La4NiPdSn8 (Cm)

La4NiPdSn8 was built from La2CuSn4 (Amm2) by replacing 50% of the Cu by Pd in an ordered pattern, then replacing Cu by Ni.

Method
We optimised the atoms and lattice with plane-wave r2SCAN in VASP, keeping the symmetry. For comparison we relaxed it with PBEsol (VASP) and the machine-learned potential MACE-MPA-0.

Computing times, on virtual CPUs of a shared Intel Xeon server
Method | k-points | One run
r2SCAN (VASP) | 5×5×3 | 11 min on 16 CPUs
PBEsol (VASP) | 5×5×3 | 4.4 min on 12 CPUs
MACE-MPA-0 | n/a | under 1 s on 1 CPU
One run is the wall time to compute the 14-atom cell from scratch, at fixed geometry with those k-points, plus any analysis of its bands, orbitals and charges, which differs between methods.

The properties listed below are for a state with no moment on Ni.

Structure
Monoclinic, Cm (No. 8), with a = 9.142 Å, b = 9.074 Å, c = 9.362 Å, β = 104.1°
Pd 2a (0.106, 0, 0.423)
Ni 2a (0.607, 0, 0.424)
Sn 2a (0.813, 0, 0.280), 2a (0.328, 0, 0.280), 2a (0.176, 0, 0.712), 2a (0.675, 0, 0.700), 4b (0.227, 0.252, 0.907), 4b (0.070, 0.258, 0.282)
La 2a (0.004, 0, 0.014), 2a (0.501, 0, 0.006), 4b (0.396, 0.250, 0.585)

Stability
At 0 K, MACE-MPA-0 finds no imaginary vibration in a supercell of 56 atoms.

Properties
Property | Method and value
Formation energy (eV/atom) | r2SCAN gives −0.769, PBEsol gives −0.760, MACE-MPA-0 gives −0.716
Volume per atom (Å³) | r2SCAN gives 26.90, PBEsol gives 25.79, MACE-MPA-0 gives 26.95
Bulk modulus (GPa) | MACE-MPA-0 gives 65

It has no band gap in r2SCAN.